Relaxed structures: In3Al2N4As

Biaxial strain was applied to In3Al2N4As in the (10-10) plane. Positive strain is tensile. Indices refer to the conventional cell of the ordered crystal (R3m). The atoms and the rest of the lattice relaxed, so that the only stress is the imposed one.

In3Al2N4As (R3m), relaxed in PBEsol:
{"group": "R3m", "cell": {"a": 3.508, "c": 43.78}, "sites": [["Al", "3a", 0, 0, 0.81], ["Al", "3a", 0, 0, 0.9972], ["As", "3a", 0, 0, 0.4496], ["In", "3a", 0, 0, 0.2033], ["In", "3a", 0, 0, 0.3901], ["In", "3a", 0, 0, 0.6026], ["N", "3a", 0, 0, 0.04], ["N", "3a", 0, 0, 0.2521], ["N", "3a", 0, 0, 0.6526], ["N", "3a", 0, 0, 0.8524]]}

In3Al2N4As (R3m), relaxed in HSE06:
{"group": "R3m", "cell": {"a": 3.513, "c": 43.665}, "sites": [["Al", "3a", 0, 0, 0.0026], ["Al", "3a", 0, 0, 0.1901], ["As", "3a", 0, 0, 0.55], ["In", "3a", 0, 0, 0.3975], ["In", "3a", 0, 0, 0.6098], ["In", "3a", 0, 0, 0.797], ["N", "3a", 0, 0, 0.1477], ["N", "3a", 0, 0, 0.3475], ["N", "3a", 0, 0, 0.748], ["N", "3a", 0, 0, 0.9598]]}

In3Al2N4As (R3m), -1% biaxial strain in the (10-10) plane, relaxed in PBEsol:
{"group": "Cm", "cell": {"a": 6.131, "b": 3.473, "c": 14.607, "beta": 98.51}, "sites": [["Al", "2a", 0.0022, 0, 0.0087], ["Al", "2a", 0.1906, 0, 0.5702], ["As", "2a", 0.0491, 0.5, 0.6512], ["In", "2a", 0.1115, 0.5, 0.83], ["In", "2a", 0.2975, 0.5, 0.3905], ["In", "2a", 0.3984, 0, 0.1924], ["N", "2a", 0.1464, 0, 0.4424], ["N", "2a", 0.247, 0.5, 0.2434], ["N", "2a", 0.3476, 0, 0.0417], ["N", "2a", 0.4597, 0.5, 0.8795]]}

In3Al2N4As (R3m), -1% biaxial strain in the (10-10) plane, relaxed in r2SCAN:
{"group": "Cm", "cell": {"a": 6.152, "b": 3.484, "c": 14.607, "beta": 98.55}, "sites": [["Al", "2a", 0.0015, 0, 0.0078], ["Al", "2a", 0.191, 0, 0.571], ["As", "2a", 0.0487, 0.5, 0.65], ["In", "2a", 0.1109, 0.5, 0.8291], ["In", "2a", 0.2978, 0.5, 0.3912], ["In", "2a", 0.3987, 0, 0.1927], ["N", "2a", 0.1468, 0, 0.4434], ["N", "2a", 0.2474, 0.5, 0.2437], ["N", "2a", 0.3479, 0, 0.0417], ["N", "2a", 0.4593, 0.5, 0.8792]]}

In3Al2N4As (R3m), -1% biaxial strain in the (10-10) plane, relaxed in HSE06:
{"group": "Cm", "cell": {"a": 6.143, "b": 3.478, "c": 14.571, "beta": 98.57}, "sites": [["Al", "2a", 0.3088, 0.5, 0.4293], ["Al", "2a", 0.4986, 0.5, 0.9922], ["As", "2a", 0.4514, 0, 0.35], ["In", "2a", 0.1012, 0.5, 0.8071], ["In", "2a", 0.2021, 0, 0.6085], ["In", "2a", 0.3892, 0, 0.1707], ["N", "2a", 0.0409, 0, 0.121], ["N", "2a", 0.1519, 0.5, 0.9577], ["N", "2a", 0.2525, 0, 0.7562], ["N", "2a", 0.3534, 0.5, 0.5574]]}

In3Al2N4As (R3m), -2% biaxial strain in the (10-10) plane, relaxed in PBEsol:
{"group": "Cm", "cell": {"a": 6.192, "b": 3.438, "c": 14.484, "beta": 99.17}, "sites": [["Al", "2a", 0.0015, 0, 0.009], ["Al", "2a", 0.1913, 0, 0.5706], ["As", "2a", 0.0475, 0.5, 0.6511], ["In", "2a", 0.1134, 0.5, 0.8304], ["In", "2a", 0.2983, 0.5, 0.391], ["In", "2a", 0.3995, 0, 0.1928], ["N", "2a", 0.145, 0, 0.4419], ["N", "2a", 0.2461, 0.5, 0.2429], ["N", "2a", 0.3481, 0, 0.0413], ["N", "2a", 0.4594, 0.5, 0.879]]}

In3Al2N4As (R3m), -2% biaxial strain in the (10-10) plane, relaxed in r2SCAN:
{"group": "Cm", "cell": {"a": 6.212, "b": 3.449, "c": 14.483, "beta": 99.18}, "sites": [["Al", "2a", 0.0002, 0, 0.0081], ["Al", "2a", 0.1918, 0, 0.5715], ["As", "2a", 0.0472, 0.5, 0.6498], ["In", "2a", 0.1124, 0.5, 0.8293], ["In", "2a", 0.2987, 0.5, 0.3918], ["In", "2a", 0.4, 0, 0.1931], ["N", "2a", 0.1456, 0, 0.443], ["N", "2a", 0.2467, 0.5, 0.2434], ["N", "2a", 0.3486, 0, 0.0414], ["N", "2a", 0.4588, 0.5, 0.8787]]}

In3Al2N4As (R3m), -2% biaxial strain in the (10-10) plane, relaxed in HSE06:
{"group": "Cm", "cell": {"a": 6.202, "b": 3.443, "c": 14.447, "beta": 99.2}, "sites": [["Al", "2a", 0.0001, 0, 0.008], ["Al", "2a", 0.1919, 0, 0.5713], ["As", "2a", 0.0471, 0.5, 0.6497], ["In", "2a", 0.1122, 0.5, 0.8293], ["In", "2a", 0.2989, 0.5, 0.3921], ["In", "2a", 0.4001, 0, 0.1933], ["N", "2a", 0.1454, 0, 0.4422], ["N", "2a", 0.2468, 0.5, 0.2435], ["N", "2a", 0.3489, 0, 0.042], ["N", "2a", 0.4586, 0.5, 0.8785]]}

In3Al2N4As (R3m), -3% biaxial strain in the (10-10) plane, relaxed in PBEsol:
{"group": "Cm", "cell": {"a": 6.264, "b": 3.403, "c": 14.363, "beta": 99.83}, "sites": [["Al", "2a", 0.0009, 0, 0.0093], ["Al", "2a", 0.1918, 0, 0.571], ["As", "2a", 0.045, 0.5, 0.6509], ["In", "2a", 0.116, 0.5, 0.8309], ["In", "2a", 0.2989, 0.5, 0.3915], ["In", "2a", 0.4006, 0, 0.1932], ["N", "2a", 0.1432, 0, 0.4413], ["N", "2a", 0.2449, 0.5, 0.2424], ["N", "2a", 0.349, 0, 0.0409], ["N", "2a", 0.4597, 0.5, 0.8786]]}

In3Al2N4As (R3m), -3% biaxial strain in the (10-10) plane, relaxed in r2SCAN:
{"group": "Cm", "cell": {"a": 6.282, "b": 3.414, "c": 14.362, "beta": 99.86}, "sites": [["Al", "2a", 0.1927, 0, 0.5719], ["Al", "2a", 0.4987, 0.5, 0.0083], ["As", "2a", 0.0453, 0.5, 0.6496], ["In", "2a", 0.1141, 0.5, 0.8297], ["In", "2a", 0.2997, 0.5, 0.3923], ["In", "2a", 0.4013, 0, 0.1935], ["N", "2a", 0.1442, 0, 0.4424], ["N", "2a", 0.2458, 0.5, 0.2429], ["N", "2a", 0.3498, 0, 0.0411], ["N", "2a", 0.4584, 0.5, 0.8782]]}

In3Al2N4As (R3m), -3% biaxial strain in the (10-10) plane, relaxed in HSE06:
{"group": "Cm", "cell": {"a": 6.265, "b": 3.408, "c": 14.325, "beta": 99.84}, "sites": [["Al", "2a", 0.1923, 0, 0.5716], ["Al", "2a", 0.4989, 0.5, 0.0083], ["As", "2a", 0.0453, 0.5, 0.6495], ["In", "2a", 0.1139, 0.5, 0.8297], ["In", "2a", 0.2998, 0.5, 0.3926], ["In", "2a", 0.4013, 0, 0.1938], ["N", "2a", 0.144, 0, 0.4417], ["N", "2a", 0.246, 0.5, 0.2431], ["N", "2a", 0.35, 0, 0.0417], ["N", "2a", 0.4583, 0.5, 0.878]]}

In3Al2N4As (R3m), -3% biaxial strain in the (10-10) plane, other dimensions held, relaxed in PBEsol:
{"group": "Cm", "cell": {"a": 6.077, "b": 3.403, "c": 14.299, "beta": 98.14}, "sites": [["Al", "2a", 0.3177, 0.5, 0.4291], ["Al", "2a", 0.493, 0.5, 0.9907], ["As", "2a", 0.4627, 0, 0.3477], ["In", "2a", 0.1004, 0.5, 0.8078], ["In", "2a", 0.2048, 0, 0.6092], ["In", "2a", 0.3764, 0, 0.17], ["N", "2a", 0.0318, 0, 0.1209], ["N", "2a", 0.1496, 0.5, 0.9593], ["N", "2a", 0.2547, 0, 0.7572], ["N", "2a", 0.3588, 0.5, 0.5579]]}

In3Al2N4As (R3m), -3% biaxial strain in the (10-10) plane, other dimensions held, relaxed in r2SCAN:
{"group": "Cm", "cell": {"a": 6.095, "b": 3.414, "c": 14.298, "beta": 98.17}, "sites": [["Al", "2a", 0.0048, 0, 0.0084], ["Al", "2a", 0.1848, 0, 0.5716], ["As", "2a", 0.0393, 0.5, 0.651], ["In", "2a", 0.1209, 0.5, 0.8291], ["In", "2a", 0.2966, 0.5, 0.3915], ["In", "2a", 0.3997, 0, 0.1925], ["N", "2a", 0.1427, 0, 0.4431], ["N", "2a", 0.2456, 0.5, 0.2432], ["N", "2a", 0.3496, 0, 0.0408], ["N", "2a", 0.466, 0.5, 0.8788]]}

In3Al2N4As (R3m), -3% biaxial strain in the (10-10) plane, other dimensions held, relaxed in HSE06:
{"group": "Cm", "cell": {"a": 6.085, "b": 3.408, "c": 14.262, "beta": 98.18}, "sites": [["Al", "2a", 0.3157, 0.5, 0.4286], ["Al", "2a", 0.4949, 0.5, 0.9917], ["As", "2a", 0.4614, 0, 0.3491], ["In", "2a", 0.1, 0.5, 0.8072], ["In", "2a", 0.2036, 0, 0.6082], ["In", "2a", 0.3788, 0, 0.1709], ["N", "2a", 0.0338, 0, 0.1214], ["N", "2a", 0.1498, 0.5, 0.9586], ["N", "2a", 0.2541, 0, 0.7567], ["N", "2a", 0.3578, 0.5, 0.5577]]}
